Relaxed structures: Nb5Ru6Pt

Films of Nb5Ru6Pt with (001) faces were cut to different thicknesses. Each has the bulk's composition, and bare surfaces. Indices refer to the conventional cell of the ordered crystal (Immm). The in-plane lattice was held at the bulk's, and all atoms relaxed.

The (001) surface of Nb5Ru6Pt (Immm), 6.3 Å film, relaxed in r2SCAN:
12
Lattice="6.8205 0 0 0 4.2922 0 0 0 17.605" pbc="T T F"
Nb 3.41 0 6.488
Ru 1.854 2.146 6.773
Ru 4.966 2.146 6.773
Nb 0 0 6.966
Ru 1.907 0 8.803
Ru 4.913 0 8.803
Pt 0 2.146 8.803
Nb 3.41 2.146 8.803
Nb 0 0 10.639
Ru 1.854 2.146 10.832
Ru 4.966 2.146 10.832
Nb 3.41 0 11.117

The (001) surface of Nb5Ru6Pt (Immm), 6.3 Å film, relaxed in PBEsol:
12
Lattice="6.8156 0 0 0 4.2527 0 0 0 17.605" pbc="T T F"
Nb 3.408 0 6.515
Ru 1.847 2.126 6.791
Ru 4.968 2.126 6.791
Nb 0 0 6.971
Ru 1.897 0 8.803
Ru 4.919 0 8.803
Pt 0 2.126 8.803
Nb 3.408 2.126 8.803
Nb 0 0 10.634
Ru 1.847 2.126 10.814
Ru 4.968 2.126 10.814
Nb 3.408 0 11.09

The (001) surface of Nb5Ru6Pt (Immm), 12.7 Å film, relaxed in r2SCAN:
24
Lattice="6.8205 0 0 0 4.2922 0 0 0 23.9348" pbc="T T F"
Nb 3.41 0 6.391
Ru 1.868 2.146 6.75
Ru 4.953 2.146 6.75
Nb 0 0 6.985
Nb 3.41 2.146 8.689
Ru 1.914 0 8.825
Ru 4.907 0 8.825
Pt 0 2.146 8.773
Nb 0 0 10.615
Ru 1.818 2.146 10.94
Ru 5.003 2.146 10.94
Nb 3.41 0 11.053
Nb 0 2.146 12.882
Ru 1.592 0 12.995
Ru 5.228 0 12.995
Nb 3.41 2.146 13.32
Ru 1.497 2.146 15.109
Ru 5.324 2.146 15.109
Nb 0 0 15.246
Pt 3.41 0 15.161
Nb 3.41 2.146 16.95
Ru 1.542 0 17.184
Ru 5.278 0 17.184
Nb 0 2.146 17.544

The (001) surface of Nb5Ru6Pt (Immm), 12.7 Å film, relaxed in PBEsol:
24
Lattice="6.8156 0 0 0 4.2527 0 0 0 23.9348" pbc="T T F"
Nb 3.408 0 6.451
Ru 1.859 2.126 6.796
Ru 4.956 2.126 6.796
Nb 0 0 7.02
Nb 3.408 2.126 8.726
Ru 1.908 0 8.846
Ru 4.908 0 8.846
Pt 0 2.126 8.811
Nb 0 0 10.629
Ru 1.815 2.126 10.943
Ru 5.001 2.126 10.943
Nb 3.408 0 11.068
Nb 0 2.126 12.867
Ru 1.593 0 12.991
Ru 5.222 0 12.991
Nb 3.408 2.126 13.306
Pt 3.408 0 15.124
Ru 1.5 2.126 15.089
Ru 5.315 2.126 15.089
Nb 0 0 15.209
Nb 3.408 2.126 16.915
Ru 1.549 0 17.139
Ru 5.267 0 17.139
Nb 0 2.126 17.484

The (001) surface of Nb5Ru6Pt (Immm), 19.0 Å film, relaxed in r2SCAN:
36
Lattice="6.8205 0 0 0 4.2922 0 0 0 30.2646" pbc="T T F"
Nb 3.41 0 6.365
Ru 1.866 2.146 6.722
Ru 4.955 2.146 6.722
Nb 0 0 6.96
Nb 3.41 2.146 8.651
Ru 1.915 0 8.802
Ru 4.905 0 8.802
Pt 0 2.146 8.752
Nb 0 0 10.575
Ru 1.831 2.146 10.922
Ru 4.989 2.146 10.922
Nb 3.41 0 11.019
Nb 0 2.146 12.818
Ru 1.574 0 12.973
Ru 5.246 0 12.973
Nb 3.41 2.146 13.308
Nb 0 0 15.132
Pt 3.41 0 15.132
Ru 1.492 2.146 15.132
Ru 5.328 2.146 15.132
Nb 3.41 2.146 16.957
Ru 1.574 0 17.292
Ru 5.246 0 17.292
Nb 0 2.146 17.447
Nb 3.41 0 19.245
Ru 1.831 2.146 19.343
Ru 4.989 2.146 19.343
Nb 0 0 19.69
Ru 1.915 0 21.462
Ru 4.905 0 21.462
Pt 0 2.146 21.512
Nb 3.41 2.146 21.613
Nb 0 0 23.305
Ru 1.866 2.146 23.543
Ru 4.955 2.146 23.543
Nb 3.41 0 23.899

The (001) surface of Nb5Ru6Pt (Immm), 19.0 Å film, relaxed in PBEsol:
36
Lattice="6.8156 0 0 0 4.2527 0 0 0 30.2646" pbc="T T F"
Nb 3.408 0 6.446
Ru 1.856 2.126 6.795
Ru 4.96 2.126 6.795
Nb 0 0 7.015
Nb 3.408 2.126 8.717
Ru 1.91 0 8.841
Ru 4.906 0 8.841
Pt 0 2.126 8.819
Nb 0 0 10.616
Ru 1.828 2.126 10.949
Ru 4.988 2.126 10.949
Nb 3.408 0 11.064
Nb 0 2.126 12.833
Ru 1.581 0 12.996
Ru 5.235 0 12.996
Nb 3.408 2.126 13.321
Nb 0 0 15.132
Pt 3.408 0 15.132
Ru 1.496 2.126 15.132
Ru 5.32 2.126 15.132
Nb 3.408 2.126 16.944
Ru 1.581 0 17.269
Ru 5.235 0 17.269
Nb 0 2.126 17.432
Nb 3.408 0 19.201
Ru 1.828 2.126 19.315
Ru 4.988 2.126 19.315
Nb 0 0 19.648
Ru 1.91 0 21.423
Ru 4.906 0 21.423
Pt 0 2.126 21.446
Nb 3.408 2.126 21.547
Nb 0 0 23.249
Ru 1.856 2.126 23.47
Ru 4.96 2.126 23.47
Nb 3.408 0 23.818
